Crystal record: Co10Ni3Pt3 (Imm2)

Co10Ni3Pt3 was built from Co5Pt3 (Cmmm) by replacing 50% of the Pt by Ni in an ordered pattern.

Method
r2SCAN: meta-GGA DFT (VASP), gave the structure
PBEsol: plane-wave DFT (VASP), relaxed for itself
MACE-MPA-0: machine-learned potential, relaxed for itself

Computing times, on virtual CPUs of a shared Intel Xeon server
Method | k-points | One run
r2SCAN (VASP) | 6×6×6 | not given
r2SCAN (GPAW) | 6×6×6 | 55 min on 8 CPUs
PBEsol (VASP) | 6×6×6 | not given
MACE-MPA-0 | n/a | under 1 s on 1 CPU
One run is the wall time to compute the 16-atom cell from scratch, at fixed geometry with those k-points, plus any analysis of its bands, orbitals and charges, which differs between methods.

r2SCAN tends to overstate a metal's moments. The spins were started parallel, and another order may lie lower.

Properties
Property | Method and value
Formation energy (eV/atom) | r2SCAN gives −0.060, PBEsol gives −0.019, MACE-MPA-0 gives −0.024
Spin moment per atom (μB) | r2SCAN gives 1.39, PBEsol gives 1.26
Volume per atom (Å³) | r2SCAN gives 11.74, PBEsol gives 11.40, MACE-MPA-0 gives 12.00
Bulk modulus (GPa) | MACE-MPA-0 gives 218

It has no band gap in r2SCAN, and the states at the Fermi level are mainly Co d.

Stability
At 0 K, MACE-MPA-0 finds no imaginary vibration at the zone centre. Its r2SCAN energy of mixing from Co5Pt3 and Co5Ni3 in the Cmmm structure is +4 meV/atom.

Structure
The crystal is orthorhombic (Imm2). Its primitive cell in extended XYZ format, in Å:
16
Lattice="-3.5776 3.6101 3.6364 -3.5776 -3.6101 -3.6364 -3.5776 -3.6101 3.6364" pbc="T T T"
Co -3.619 3.566 3.636
Co -3.536 -0.044 0
Co -3.617 -1.775 1.792
Co -7.116 -1.775 1.792
Co -7.116 -1.775 5.481
Co -7.194 -5.385 1.844
Co -8.944 -3.68 1.863
Co -5.366 -3.587 1.902
Co -5.366 -0.07 1.774
Co -1.789 0.023 1.734
Pt -3.535 -3.564 0
Pt -3.62 0.046 3.636
Pt -8.944 -1.88 3.636
Ni -5.366 -1.845 3.636
Ni -1.789 -1.753 0
Ni -5.366 -1.774 0